Relaxed structures: TaNbCN

In TaNbCN, one N atom in 12 (site 3 of 3) was replaced by O or Cl. All runs used one cell of 48 atoms, in which the atoms and the lattice relaxed.

TaNbCN (P3m1), relaxed in r2SCAN+D3(BJ)-ATM:
{"group": "P3m1", "cell": {"a": 3.02, "c": 16.427}, "sites": [["C", "1a", 0, 0, 0.166], ["C", "1a", 0, 0, 0.3339], ["C", "1a", 0, 0, 0.8341], ["N", "1a", 0, 0, 0.5022], ["N", "1a", 0, 0, 0.6645], ["N", "1a", 0, 0, 0.9993], ["Nb", "1c", "2/3", "1/3", 0.0863], ["Nb", "1c", "2/3", "1/3", 0.413], ["Nb", "1c", "2/3", "1/3", 0.7526], ["Ta", "1b", "1/3", "2/3", 0.25], ["Ta", "1b", "1/3", "2/3", 0.5832], ["Ta", "1b", "1/3", "2/3", 0.9151]]}

TaNbCN (P3m1), relaxed in HSE12s:
{"group": "P3m1", "cell": {"a": 3.009, "c": 16.316}, "sites": [["C", "1a", 0, 0, 0.1663], ["C", "1a", 0, 0, 0.6657], ["C", "1a", 0, 0, 0.8344], ["N", "1a", 0, 0, 0.0005], ["N", "1a", 0, 0, 0.3353], ["N", "1a", 0, 0, 0.498], ["Nb", "1c", "2/3", "1/3", 0.2475], ["Nb", "1c", "2/3", "1/3", 0.587], ["Nb", "1c", "2/3", "1/3", 0.9138], ["Ta", "1b", "1/3", "2/3", 0.0849], ["Ta", "1b", "1/3", "2/3", 0.4168], ["Ta", "1b", "1/3", "2/3", 0.7499]]}

O substituting for N (site 3 of 3) in TaNbCN (P3m1), 1 in 12, relaxed in r2SCAN:
{"group": "P3m1", "cell": {"a": 6.045, "c": 16.52}, "sites": [["C", "1a", 0, 0, 0.1662], ["C", "1a", 0, 0, 0.6664], ["C", "1a", 0, 0, 0.834], ["C", "3d", 0.0001, 0.5, 0.834], ["C", "3d", 0.5001, 0.0002, 0.6666], ["C", "3d", 0.5002, 0.0004, 0.1652], ["N", "1a", 0, 0, 0.0005], ["N", "1a", 0, 0, 0.4972], ["N", "3d", 0.0001, 0.5, 0.0003], ["N", "3d", 0.0009, 0.5004, 0.3356], ["N", "3d", 0.0009, 0.5005, 0.4982], ["Nb", "1b", "1/3", "2/3", 0.2476], ["Nb", "1b", "1/3", "2/3", 0.5883], ["Nb", "1b", "1/3", "2/3", 0.9138], ["Nb", "3d", 0.3331, 0.1665, 0.5878], ["Nb", "3d", 0.3334, 0.1667, 0.9135], ["Nb", "3d", 0.3381, 0.169, 0.2454], ["O", "1a", 0, 0, 0.3362], ["Ta", "1c", "2/3", "1/3", 0.0837], ["Ta", "1c", "2/3", "1/3", 0.4166], ["Ta", "1c", "2/3", "1/3", 0.7501], ["Ta", "3d", 0.1664, 0.3329, 0.0842], ["Ta", "3d", 0.1666, 0.3332, 0.7502], ["Ta", "3d", 0.169, 0.338, 0.4187]]}

O substituting for N (site 3 of 3) in TaNbCN (P3m1), 1 in 12, relaxed in PBEsol:
{"group": "P3m1", "cell": {"a": 6.02, "c": 16.362}, "sites": [["C", "1a", 0, 0, 0.1666], ["C", "1a", 0, 0, 0.666], ["C", "1a", 0, 0, 0.8342], ["C", "3d", 0.0001, 0.5, 0.8343], ["C", "3d", 0.5001, 0.0002, 0.6662], ["C", "3d", 0.5002, 0.0003, 0.1655], ["N", "1a", 0, 0, 0.0004], ["N", "1a", 0, 0, 0.4971], ["N", "3d", 0, 0.5, 0.0002], ["N", "3d", 0.0008, 0.5004, 0.3356], ["N", "3d", 0.0008, 0.5004, 0.4982], ["Nb", "1b", "1/3", "2/3", 0.248], ["Nb", "1b", "1/3", "2/3", 0.5876], ["Nb", "1b", "1/3", "2/3", 0.9143], ["Nb", "3d", 0.3331, 0.1665, 0.587], ["Nb", "3d", 0.3334, 0.1667, 0.914], ["Nb", "3d", 0.3378, 0.1689, 0.2459], ["O", "1a", 0, 0, 0.3363], ["Ta", "1c", "2/3", "1/3", 0.0838], ["Ta", "1c", "2/3", "1/3", 0.4166], ["Ta", "1c", "2/3", "1/3", 0.75], ["Ta", "3d", 0.1665, 0.3329, 0.0841], ["Ta", "3d", 0.1666, 0.3333, 0.7501], ["Ta", "3d", 0.1689, 0.3378, 0.4185]]}

O substituting for N (site 3 of 3) in TaNbCN (P3m1), 1 in 12, relaxed in r2SCAN+D3(BJ)-ATM:
{"group": "P3m1", "cell": {"a": 6.034, "c": 16.487}, "sites": [["C", "1a", 0, 0, 0.1662], ["C", "1a", 0, 0, 0.6664], ["C", "1a", 0, 0, 0.834], ["C", "3d", 0.0001, 0.5, 0.834], ["C", "3d", 0.5001, 0.0002, 0.6666], ["C", "3d", 0.5002, 0.0004, 0.1652], ["N", "1a", 0, 0, 0.0005], ["N", "1a", 0, 0, 0.4973], ["N", "3d", 0.0001, 0.5, 0.0003], ["N", "3d", 0.0008, 0.5004, 0.3356], ["N", "3d", 0.0009, 0.5004, 0.4983], ["Nb", "1b", "1/3", "2/3", 0.2477], ["Nb", "1b", "1/3", "2/3", 0.5882], ["Nb", "1b", "1/3", "2/3", 0.9138], ["Nb", "3d", 0.3331, 0.1665, 0.5877], ["Nb", "3d", 0.3334, 0.1667, 0.9135], ["Nb", "3d", 0.338, 0.169, 0.2455], ["O", "1a", 0, 0, 0.3362], ["Ta", "1c", "2/3", "1/3", 0.0837], ["Ta", "1c", "2/3", "1/3", 0.4167], ["Ta", "1c", "2/3", "1/3", 0.7501], ["Ta", "3d", 0.1664, 0.3329, 0.0842], ["Ta", "3d", 0.1666, 0.3332, 0.7502], ["Ta", "3d", 0.169, 0.3379, 0.4186]]}

O substituting for N (site 3 of 3) in TaNbCN (P3m1), 1 in 12, relaxed in HSE06:
{"group": "P3m1", "cell": {"a": 6.021, "c": 16.419}, "sites": [["C", "1a", 0, 0, 0.1664], ["C", "1a", 0, 0, 0.6662], ["C", "1a", 0, 0, 0.8343], ["C", "3d", 0.0001, 0.5001, 0.8343], ["C", "3d", 0.5002, 0.0003, 0.6664], ["C", "3d", 0.5003, 0.0005, 0.1654], ["N", "1a", 0, 0, 0.0003], ["N", "1a", 0, 0, 0.4976], ["N", "3d", 0.0001, 0.5001, 0.0001], ["N", "3d", 0.0009, 0.5004, 0.4986], ["N", "3d", 0.001, 0.5005, 0.3352], ["Nb", "1b", "1/3", "2/3", 0.2476], ["Nb", "1b", "1/3", "2/3", 0.5883], ["Nb", "1b", "1/3", "2/3", 0.914], ["Nb", "3d", 0.3331, 0.1665, 0.5878], ["Nb", "3d", 0.3333, 0.1666, 0.9137], ["Nb", "3d", 0.3381, 0.169, 0.2456], ["O", "1a", 0, 0, 0.3358], ["Ta", "1c", "2/3", "1/3", 0.0835], ["Ta", "1c", "2/3", "1/3", 0.4166], ["Ta", "1c", "2/3", "1/3", 0.75], ["Ta", "3d", 0.1664, 0.3329, 0.0841], ["Ta", "3d", 0.1666, 0.3333, 0.7501], ["Ta", "3d", 0.1689, 0.3379, 0.4186]]}

Cl substituting for N (site 3 of 3) in TaNbCN (P3m1), 1 in 12, relaxed in r2SCAN:
{"group": "P3m1", "cell": {"a": 6.074, "c": 16.68}, "sites": [["C", "1a", 0, 0, 0.1617], ["C", "1a", 0, 0, 0.6686], ["C", "1a", 0, 0, 0.834], ["C", "3d", 0.0002, 0.5001, 0.834], ["C", "3d", 0.004, 0.502, 0.1613], ["C", "3d", 0.5002, 0.0004, 0.6686], ["Cl", "1a", 0, 0, 0.334], ["N", "1a", 0, 0, 0.5021], ["N", "1a", 0, 0, 0.9984], ["N", "3d", 0.0017, 0.5008, 0.3371], ["N", "3d", 0.5001, 0.0003, 0.9983], ["N", "3d", 0.5024, 0.0049, 0.5017], ["Nb", "1b", "1/3", "2/3", 0.2475], ["Nb", "1b", "1/3", "2/3", 0.5914], ["Nb", "1b", "1/3", "2/3", 0.9132], ["Nb", "3d", 0.3328, 0.1664, 0.5907], ["Nb", "3d", 0.3333, 0.1666, 0.9125], ["Nb", "3d", 0.3489, 0.1744, 0.2389], ["Ta", "1c", "2/3", "1/3", 0.0801], ["Ta", "1c", "2/3", "1/3", 0.4171], ["Ta", "1c", "2/3", "1/3", 0.7509], ["Ta", "3d", 0.1667, 0.3333, 0.0812], ["Ta", "3d", 0.1668, 0.3337, 0.7512], ["Ta", "3d", 0.175, 0.3501, 0.4248]]}

Cl substituting for N (site 3 of 3) in TaNbCN (P3m1), 1 in 12, relaxed in PBEsol:
{"group": "P3m1", "cell": {"a": 6.048, "c": 16.512}, "sites": [["C", "1a", 0, 0, 0.1627], ["C", "1a", 0, 0, 0.6682], ["C", "1a", 0, 0, 0.8342], ["C", "3d", 0.0002, 0.5001, 0.8343], ["C", "3d", 0.0044, 0.5022, 0.1618], ["C", "3d", 0.5001, 0.0002, 0.6681], ["Cl", "1a", 0, 0, 0.3339], ["N", "1a", 0, 0, 0.5016], ["N", "1a", 0, 0, 0.9983], ["N", "3d", 0.0017, 0.5008, 0.3368], ["N", "3d", 0.5002, 0.0003, 0.9983], ["N", "3d", 0.503, 0.006, 0.5016], ["Nb", "1b", "1/3", "2/3", 0.2478], ["Nb", "1b", "1/3", "2/3", 0.5903], ["Nb", "1b", "1/3", "2/3", 0.9138], ["Nb", "3d", 0.3329, 0.1664, 0.5899], ["Nb", "3d", 0.3333, 0.1667, 0.9131], ["Nb", "3d", 0.3485, 0.1742, 0.2397], ["Ta", "1c", "2/3", "1/3", 0.0804], ["Ta", "1c", "2/3", "1/3", 0.4169], ["Ta", "1c", "2/3", "1/3", 0.7508], ["Ta", "3d", 0.1665, 0.333, 0.0813], ["Ta", "3d", 0.1668, 0.3336, 0.751], ["Ta", "3d", 0.1747, 0.3495, 0.4246]]}

Cl substituting for N (site 3 of 3) in TaNbCN (P3m1), 1 in 12, relaxed in r2SCAN+D3(BJ)-ATM:
{"group": "P3m1", "cell": {"a": 6.063, "c": 16.643}, "sites": [["C", "1a", 0, 0, 0.1619], ["C", "1a", 0, 0, 0.6686], ["C", "1a", 0, 0, 0.834], ["C", "3d", 0.0002, 0.5001, 0.8341], ["C", "3d", 0.0041, 0.502, 0.1614], ["C", "3d", 0.5002, 0.0003, 0.6685], ["Cl", "1a", 0, 0, 0.334], ["N", "1a", 0, 0, 0.502], ["N", "1a", 0, 0, 0.9984], ["N", "3d", 0.0016, 0.5008, 0.337], ["N", "3d", 0.5001, 0.0002, 0.9983], ["N", "3d", 0.5025, 0.005, 0.5017], ["Nb", "1b", "1/3", "2/3", 0.2475], ["Nb", "1b", "1/3", "2/3", 0.5913], ["Nb", "1b", "1/3", "2/3", 0.9132], ["Nb", "3d", 0.3328, 0.1664, 0.5906], ["Nb", "3d", 0.3333, 0.1666, 0.9126], ["Nb", "3d", 0.3488, 0.1744, 0.2391], ["Ta", "1c", "2/3", "1/3", 0.0802], ["Ta", "1c", "2/3", "1/3", 0.4171], ["Ta", "1c", "2/3", "1/3", 0.7509], ["Ta", "3d", 0.1666, 0.3333, 0.0812], ["Ta", "3d", 0.1668, 0.3336, 0.7512], ["Ta", "3d", 0.175, 0.35, 0.4247]]}

Cl substituting for N (site 3 of 3) in TaNbCN (P3m1), 1 in 12, relaxed in HSE06:
{"group": "P3m1", "cell": {"a": 6.049, "c": 16.579}, "sites": [["C", "1a", 0, 0, 0.162], ["C", "1a", 0, 0, 0.6685], ["C", "1a", 0, 0, 0.8343], ["C", "3d", 0.0003, 0.5002, 0.8343], ["C", "3d", 0.0039, 0.5019, 0.1616], ["C", "3d", 0.5002, 0.0004, 0.6684], ["Cl", "1a", 0, 0, 0.3337], ["N", "1a", 0, 0, 0.5024], ["N", "1a", 0, 0, 0.9981], ["N", "3d", 0.0017, 0.5008, 0.3367], ["N", "3d", 0.5001, 0.0003, 0.998], ["N", "3d", 0.5025, 0.0049, 0.5019], ["Nb", "1b", "1/3", "2/3", 0.2474], ["Nb", "1b", "1/3", "2/3", 0.5913], ["Nb", "1b", "1/3", "2/3", 0.9135], ["Nb", "3d", 0.3328, 0.1664, 0.5907], ["Nb", "3d", 0.3332, 0.1666, 0.9127], ["Nb", "3d", 0.3488, 0.1744, 0.2391], ["Ta", "1c", "2/3", "1/3", 0.08], ["Ta", "1c", "2/3", "1/3", 0.417], ["Ta", "1c", "2/3", "1/3", 0.7508], ["Ta", "3d", 0.1667, 0.3334, 0.081], ["Ta", "3d", 0.1669, 0.3339, 0.7511], ["Ta", "3d", 0.1748, 0.3497, 0.4247]]}

Cl substituting for N (site 3 of 3) in TaNbCN (P3m1), 1 in 12, relaxed in HSE12s:
{"group": "P3m1", "cell": {"a": 6.039, "c": 16.541}, "sites": [["C", "1a", 0, 0, 0.162], ["C", "1a", 0, 0, 0.6684], ["C", "1a", 0, 0, 0.8344], ["C", "3d", 0.0003, 0.5001, 0.8344], ["C", "3d", 0.0038, 0.5019, 0.1617], ["C", "3d", 0.5002, 0.0005, 0.6683], ["Cl", "1a", 0, 0, 0.3337], ["N", "1a", 0, 0, 0.5023], ["N", "1a", 0, 0, 0.9981], ["N", "3d", 0.0016, 0.5008, 0.3367], ["N", "3d", 0.5001, 0.0002, 0.998], ["N", "3d", 0.5024, 0.0049, 0.5019], ["Nb", "1b", "1/3", "2/3", 0.2475], ["Nb", "1b", "1/3", "2/3", 0.5913], ["Nb", "1b", "1/3", "2/3", 0.9135], ["Nb", "3d", 0.3329, 0.1664, 0.5907], ["Nb", "3d", 0.3332, 0.1666, 0.9127], ["Nb", "3d", 0.349, 0.1745, 0.2391], ["Ta", "1c", "2/3", "1/3", 0.0799], ["Ta", "1c", "2/3", "1/3", 0.417], ["Ta", "1c", "2/3", "1/3", 0.7509], ["Ta", "3d", 0.1667, 0.3334, 0.081], ["Ta", "3d", 0.1669, 0.3338, 0.7512], ["Ta", "3d", 0.1749, 0.3498, 0.4248]]}
